Relaxed structures: InP

A uniaxial stress strained InP along [0001]. Positive strain is tensile. The atoms and the rest of the lattice relaxed, so that the only stress is the imposed one.

InP (P63mc), +1.5% uniaxial strain along [0001], relaxed in PBE (Quantum ESPRESSO):
{"group": "P6_3mc", "cell": {"a": 4.191, "c": 6.999}, "sites": [["In", "2b", "1/3", "2/3", 0.4985], ["P", "2b", "1/3", "2/3", 0.1265]]}

InP (P63mc), +1.5% uniaxial strain along [0001], relaxed in PBEsol (GPAW):
{"group": "P6_3mc", "cell": {"a": 4.129, "c": 6.901}, "sites": [["In", "2b", "1/3", "2/3", 0.4983], ["P", "2b", "1/3", "2/3", 0.1267]]}

InP (P63mc), +1.5% uniaxial strain along [0001], relaxed in r2SCAN (our DFT code):
{"group": "P6_3mc", "cell": {"a": 4.156, "c": 6.948}, "sites": [["In", "2b", "1/3", "2/3", 0.4984], ["P", "2b", "1/3", "2/3", 0.1266]]}

InP (P63mc), +1.5% uniaxial strain along [0001], relaxed in revPBE (SIESTA):
{"group": "P6_3mc", "cell": {"a": 4.245, "c": 7.09}, "sites": [["In", "2b", "1/3", "2/3", 0.4986], ["P", "2b", "1/3", "2/3", 0.1264]]}

InP (P63mc), +3% uniaxial strain along [0001], relaxed in PBE (Quantum ESPRESSO):
{"group": "P6_3mc", "cell": {"a": 4.179, "c": 7.103}, "sites": [["In", "2b", "1/3", "2/3", 0.4974], ["P", "2b", "1/3", "2/3", 0.1276]]}

InP (P63mc), +3% uniaxial strain along [0001], relaxed in PBEsol (GPAW):
{"group": "P6_3mc", "cell": {"a": 4.116, "c": 7.003}, "sites": [["In", "2b", "1/3", "2/3", 0.497], ["P", "2b", "1/3", "2/3", 0.128]]}

InP (P63mc), +3% uniaxial strain along [0001], relaxed in r2SCAN (our DFT code):
{"group": "P6_3mc", "cell": {"a": 4.144, "c": 7.051}, "sites": [["In", "2b", "1/3", "2/3", 0.4972], ["P", "2b", "1/3", "2/3", 0.1278]]}

InP (P63mc), +3% uniaxial strain along [0001], relaxed in revPBE (SIESTA):
{"group": "P6_3mc", "cell": {"a": 4.234, "c": 7.195}, "sites": [["In", "2b", "1/3", "2/3", 0.4976], ["P", "2b", "1/3", "2/3", 0.1274]]}

InP (P63mc), +4.5% uniaxial strain along [0001], relaxed in PBE (Quantum ESPRESSO):
{"group": "P6_3mc", "cell": {"a": 4.168, "c": 7.206}, "sites": [["In", "2b", "1/3", "2/3", 0.4965], ["P", "2b", "1/3", "2/3", 0.1285]]}

InP (P63mc), +4.5% uniaxial strain along [0001], relaxed in PBEsol (GPAW):
{"group": "P6_3mc", "cell": {"a": 4.104, "c": 7.105}, "sites": [["In", "2b", "1/3", "2/3", 0.4959], ["P", "2b", "1/3", "2/3", 0.1291]]}

InP (P63mc), +4.5% uniaxial strain along [0001], relaxed in r2SCAN (our DFT code):
{"group": "P6_3mc", "cell": {"a": 4.133, "c": 7.154}, "sites": [["In", "2b", "1/3", "2/3", 0.4962], ["P", "2b", "1/3", "2/3", 0.1288]]}

InP (P63mc), +4.5% uniaxial strain along [0001], relaxed in revPBE (SIESTA):
{"group": "P6_3mc", "cell": {"a": 4.225, "c": 7.3}, "sites": [["In", "2b", "1/3", "2/3", 0.4968], ["P", "2b", "1/3", "2/3", 0.1282]]}

InP (P63mc), +4.5% uniaxial strain along [0001], other dimensions held, relaxed in PBE (Quantum ESPRESSO):
{"group": "P6_3mc", "cell": {"a": 4.203, "c": 7.206}, "sites": [["In", "2b", "1/3", "2/3", 0.4972], ["P", "2b", "1/3", "2/3", 0.1278]]}

InP (P63mc), +4.5% uniaxial strain along [0001], other dimensions held, relaxed in PBEsol (GPAW):
{"group": "P6_3mc", "cell": {"a": 4.142, "c": 7.105}, "sites": [["In", "2b", "1/3", "2/3", 0.4968], ["P", "2b", "1/3", "2/3", 0.1282]]}

InP (P63mc), +4.5% uniaxial strain along [0001], other dimensions held, relaxed in r2SCAN (our DFT code):
{"group": "P6_3mc", "cell": {"a": 4.169, "c": 7.154}, "sites": [["In", "2b", "1/3", "2/3", 0.497], ["P", "2b", "1/3", "2/3", 0.128]]}

InP (P63mc), +4.5% uniaxial strain along [0001], other dimensions held, relaxed in revPBE (SIESTA):
{"group": "P6_3mc", "cell": {"a": 4.257, "c": 7.3}, "sites": [["In", "2b", "1/3", "2/3", 0.4974], ["P", "2b", "1/3", "2/3", 0.1276]]}
